Relaxed structures: MnFeTe2

In MnFeTe2, every Fe atom was replaced by Co, Cu or Cd. Each began in the structure of MnFeTe2, and the atoms and the lattice relaxed within its symmetry.

MnCoTe2 (P-3m1), spin-polarized, relaxed in PBE (GPAW) (doubtful):
{"group": "P-3m1", "cell": {"a": 4.156, "c": 5.376}, "sites": [["Co", "1a", 0, 0, 0], ["Mn", "1b", 0, 0, 0.5], ["Te", "2d", "1/3", "2/3", 0.2314]]}

MnCdTe2 (P-3m1), spin-polarized, relaxed in PBE (GPAW):
{"group": "P-3m1", "cell": {"a": 4.223, "c": 6.89}, "sites": [["Cd", "1a", 0, 0, 0], ["Mn", "1b", 0, 0, 0.5], ["Te", "2d", "1/3", "2/3", 0.2697]]}

MnCuTe2 (P-3m1), held on the lattice of MnFeTe2, spin-polarized, relaxed in PBE (GPAW):
{"group": "P-3m1", "cell": {"a": 4.141, "c": 5.324}, "sites": [["Cu", "1a", 0, 0, 0], ["Mn", "1b", 0, 0, 0.5], ["Te", "2d", "1/3", "2/3", 0.2539]]}
